Relaxed structures: Ba2Ru7O18

In Ba2Ru7O18, one Ru atom in 7 (site 4 of 4) was replaced by Sn or Au. All runs used one cell of 27 atoms, in which the atoms and the lattice relaxed.

Sn substituting for Ru (site 4 of 4) in Ba2Ru7O18 (P-1), 1 in 7, spin-polarized, relaxed in r2SCAN (doubtful):
27
Lattice="6.8507 0.0124 -0.007 -3.144 6.4645 -0.0005 -0.5196 -0.7395 7.5165" pbc="T T T"
O 4.941 -0.028 0.521
O 3.979 4.665 0.609
Ba -0.038 4.377 0.94
O 2.14 2.781 1.386
O 4.777 2.415 1.737
O 0.083 0.648 1.869
Ru 3.525 3.823 2.297
O 3.108 0.216 2.443
Ru 4.963 0.601 2.356
Sn 1.63 1.481 2.863
O 2.049 5.095 2.873
O -2.079 4.66 3.378
O 0.312 2.983 3.673
O 2.87 2.842 3.942
O 5.249 1.107 4.141
Ru 1.591 4.228 4.626
O 1.128 0.654 4.672
O 0.112 5.367 5.026
Ru -1.764 5.159 5.153
Ru -0.372 1.975 5.252
O 3.098 5.053 5.598
O -1.619 3.31 5.787
O 1.072 3.036 6.061
Ba 3.201 1.414 6.63
O -0.754 1.007 6.808
O -1.76 5.736 6.985
Ru 3.178 5.72 7.498

Sn substituting for Ru (site 4 of 4) in Ba2Ru7O18 (P-1), 1 in 7, spin-polarized, relaxed in PBEsol (doubtful):
27
Lattice="6.8043 0.0231 -0.0369 -3.1125 6.3901 0.0023 -0.55 -0.7451 7.4952" pbc="T T T"
O 1.826 6.338 0.52
O 3.973 4.666 0.631
Ba -0.026 4.291 0.88
O 2.133 2.78 1.342
O 4.735 2.386 1.695
O 0.031 0.671 1.821
Ru 4.891 0.562 2.339
Ru 3.544 3.773 2.265
O 3.036 0.152 2.375
Sn 1.599 1.473 2.836
O 2.108 5.069 2.905
O -2.064 4.577 3.407
O 0.292 2.976 3.652
O 2.857 2.837 3.893
O 5.231 1.108 4.051
Ru 1.562 4.197 4.604
O 1.091 0.639 4.653
O 0.102 5.312 4.982
Ru -1.758 5.078 5.146
Ru -0.396 1.925 5.218
O 3.023 5.003 5.6
O -1.647 3.26 5.753
O 1.026 2.976 6.025
Ba 3.122 1.381 6.627
O -0.793 0.988 6.826
O -1.757 5.686 6.966
Ru 3.133 5.64 7.439

Au substituting for Ru (site 4 of 4) in Ba2Ru7O18 (P-1), 1 in 7, spin-polarized, relaxed in PBEsol (doubtful):
27
Lattice="6.7761 0.1096 0.0076 -3.0177 6.4298 0.0379 -0.5085 -0.6961 7.4432" pbc="T T T"
O 1.838 6.451 0.542
O 3.997 4.735 0.632
Ba 0.041 4.363 0.956
O 2.201 2.841 1.43
O -0.049 0.556 1.769
O 4.778 2.485 1.783
Ru 3.615 3.889 2.308
O 3.071 0.257 2.355
Ru 4.896 0.646 2.377
Au 1.674 1.57 2.89
O 2.173 5.165 2.948
O -1.929 4.716 3.316
O 0.411 3.032 3.665
O 3.028 3.149 4.011
O 5.266 1.209 4.1
O 1.138 0.687 4.641
Ru 1.653 4.29 4.664
O 0.182 5.4 4.964
Ru -1.685 5.17 5.097
Ru -0.341 1.985 5.216
O 3.056 5.2 5.644
O -1.571 3.345 5.665
O 1.086 3.036 6.036
Ba 3.163 1.413 6.628
O -0.76 1.075 6.818
O -1.666 5.758 6.943
Ru 3.217 5.812 7.485
